Relaxed structures: Mg2ZnO3

In Mg2ZnO3, one Zn atom in 9 was replaced by Li, Cu or In. All runs used one cell of 54 atoms, in which the atoms and the lattice relaxed.

Mg2ZnO3 (P-3m1), relaxed in r2SCAN+D4:
{"group": "P-3m1", "cell": {"a": 2.983, "c": 7.287}, "sites": [["Mg", "2d", "1/3", "2/3", 0.8341], ["O", "1a", 0, 0, 0], ["O", "2d", "1/3", "2/3", 0.3281], ["Zn", "1b", 0, 0, 0.5]]}

Li substituting for Zn in Mg2ZnO3 (P-3m1), 1 in 9, relaxed in r2SCAN:
{"group": "R-3m", "cell": {"a": 8.95, "c": 21.914}, "sites": [["Li", "3b", 0, 0, 0.5], ["Mg", "18h", 0.1101, 0.2202, 0.3894], ["Mg", "18h", 0.1106, 0.5553, 0.7219], ["Mg", "18h", 0.1107, 0.5554, 0.3884], ["O", "3a", 0, 0, 0], ["O", "6c", 0, 0, 0.3335], ["O", "18f", 0, 0.3334, 0], ["O", "18h", 0.1072, 0.5536, 0.2243], ["O", "18h", 0.1107, 0.2214, 0.2239], ["O", "18h", 0.1108, 0.5554, 0.5565], ["Zn", "6c", 0, 0, 0.1666], ["Zn", "18g", 0, 0.328, 0.5]]}

Li substituting for Zn in Mg2ZnO3 (P-3m1), 1 in 9, relaxed in PBEsol:
{"group": "R-3m", "cell": {"a": 8.965, "c": 21.921}, "sites": [["Li", "3b", 0, 0, 0.5], ["Mg", "18h", 0.1101, 0.2203, 0.3895], ["Mg", "18h", 0.1105, 0.5552, 0.7221], ["Mg", "18h", 0.1108, 0.5554, 0.3885], ["O", "3a", 0, 0, 0], ["O", "6c", 0, 0, 0.3335], ["O", "18f", 0, 0.3335, 0], ["O", "18h", 0.1073, 0.5536, 0.2241], ["O", "18h", 0.1107, 0.2214, 0.2238], ["O", "18h", 0.1107, 0.5554, 0.5563], ["Zn", "6c", 0, 0, 0.1666], ["Zn", "18g", 0, 0.328, 0.5]]}

Li substituting for Zn in Mg2ZnO3 (P-3m1), 1 in 9, relaxed in r2SCAN+D4:
{"group": "R-3m", "cell": {"a": 8.926, "c": 21.853}, "sites": [["Li", "3b", 0, 0, 0.5], ["Mg", "18h", 0.1101, 0.2202, 0.3894], ["Mg", "18h", 0.1106, 0.5553, 0.7219], ["Mg", "18h", 0.1108, 0.5554, 0.3884], ["O", "3a", 0, 0, 0], ["O", "6c", 0, 0, 0.3335], ["O", "18f", 0, 0.3334, 0], ["O", "18h", 0.1073, 0.5537, 0.2243], ["O", "18h", 0.1107, 0.2214, 0.224], ["O", "18h", 0.1108, 0.5554, 0.5565], ["Zn", "6c", 0, 0, 0.1667], ["Zn", "18g", 0, 0.3279, 0.5]]}

Cu substituting for Zn in Mg2ZnO3 (P-3m1), 1 in 9, spin-polarized, relaxed in r2SCAN:
{"group": "R-3m", "cell": {"a": 8.972, "c": 21.906}, "sites": [["Cu", "3b", 0, 0, 0.5], ["Mg", "18h", 0.1109, 0.2219, 0.3888], ["Mg", "18h", 0.111, 0.2219, 0.0553], ["Mg", "18h", 0.1111, 0.2222, 0.722], ["O", "3a", 0, 0, 0], ["O", "6c", 0, 0, 0.3334], ["O", "18f", 0, 0.3333, 0], ["O", "18h", 0.1111, 0.5555, 0.8906], ["O", "18h", 0.1111, 0.2222, 0.8906], ["O", "18h", 0.1111, 0.2222, 0.5572], ["Zn", "6c", 0, 0, 0.1667], ["Zn", "18g", 0, 0.3329, 0.5]]}

Cu substituting for Zn in Mg2ZnO3 (P-3m1), 1 in 9, spin-polarized, relaxed in PBEsol:
{"group": "R-3m", "cell": {"a": 8.988, "c": 21.903}, "sites": [["Cu", "3b", 0, 0, 0.5], ["Mg", "18h", 0.1109, 0.2218, 0.389], ["Mg", "18h", 0.1109, 0.2219, 0.0554], ["Mg", "18h", 0.1111, 0.2222, 0.7221], ["O", "3a", 0, 0, 0], ["O", "6c", 0, 0, 0.3334], ["O", "18f", 0, 0.3332, 0], ["O", "18h", 0.1111, 0.5555, 0.8904], ["O", "18h", 0.1111, 0.2222, 0.557], ["O", "18h", 0.1111, 0.2222, 0.8904], ["Zn", "6c", 0, 0, 0.1667], ["Zn", "18g", 0, 0.3328, 0.5]]}

Cu substituting for Zn in Mg2ZnO3 (P-3m1), 1 in 9, spin-polarized, relaxed in r2SCAN+D4:
{"group": "R-3m", "cell": {"a": 8.947, "c": 21.85}, "sites": [["Cu", "3b", 0, 0, 0.5], ["Mg", "18h", 0.111, 0.2219, 0.3888], ["Mg", "18h", 0.111, 0.2219, 0.0552], ["Mg", "18h", 0.1111, 0.2222, 0.722], ["O", "3a", 0, 0, 0], ["O", "6c", 0, 0, 0.3334], ["O", "18f", 0, 0.3333, 0], ["O", "18h", 0.1111, 0.5555, 0.8906], ["O", "18h", 0.1111, 0.2222, 0.8907], ["O", "18h", 0.1111, 0.5556, 0.224], ["Zn", "6c", 0, 0, 0.1667], ["Zn", "18g", 0, 0.3329, 0.5]]}

In substituting for Zn in Mg2ZnO3 (P-3m1), 1 in 9, relaxed in r2SCAN:
{"group": "R-3m", "cell": {"a": 9.037, "c": 22.143}, "sites": [["In", "3b", 0, 0, 0.5], ["Mg", "18h", 0.1084, 0.5542, 0.0537], ["Mg", "18h", 0.1107, 0.2213, 0.0549], ["Mg", "18h", 0.111, 0.222, 0.7221], ["O", "3a", 0, 0, 0], ["O", "6c", 0, 0, 0.3329], ["O", "18f", 0, 0.3332, 0], ["O", "18h", 0.1088, 0.5544, 0.2258], ["O", "18h", 0.1104, 0.5552, 0.8906], ["O", "18h", 0.111, 0.222, 0.8911], ["Zn", "6c", 0, 0, 0.1668], ["Zn", "18g", 0, 0.3389, 0.5]]}

In substituting for Zn in Mg2ZnO3 (P-3m1), 1 in 9, relaxed in PBEsol:
{"group": "R-3m", "cell": {"a": 9.054, "c": 22.144}, "sites": [["In", "3b", 0, 0, 0.5], ["Mg", "18h", 0.1084, 0.5542, 0.0539], ["Mg", "18h", 0.1106, 0.2213, 0.055], ["Mg", "18h", 0.111, 0.222, 0.7222], ["O", "3a", 0, 0, 0], ["O", "6c", 0, 0, 0.3329], ["O", "18f", 0, 0.3332, 0], ["O", "18h", 0.1089, 0.5544, 0.2255], ["O", "18h", 0.1102, 0.5551, 0.8903], ["O", "18h", 0.111, 0.2219, 0.891], ["Zn", "6c", 0, 0, 0.1668], ["Zn", "18g", 0, 0.339, 0.5]]}

In substituting for Zn in Mg2ZnO3 (P-3m1), 1 in 9, relaxed in r2SCAN+D4:
{"group": "R-3m", "cell": {"a": 9.013, "c": 22.087}, "sites": [["In", "3b", 0, 0, 0.5], ["Mg", "18h", 0.1084, 0.5542, 0.0537], ["Mg", "18h", 0.1106, 0.2213, 0.0549], ["Mg", "18h", 0.111, 0.222, 0.7221], ["O", "3a", 0, 0, 0], ["O", "6c", 0, 0, 0.3329], ["O", "18f", 0, 0.3332, 0], ["O", "18h", 0.1086, 0.5543, 0.2259], ["O", "18h", 0.1105, 0.5553, 0.8907], ["O", "18h", 0.111, 0.222, 0.8912], ["Zn", "6c", 0, 0, 0.1668], ["Zn", "18g", 0, 0.3389, 0.5]]}
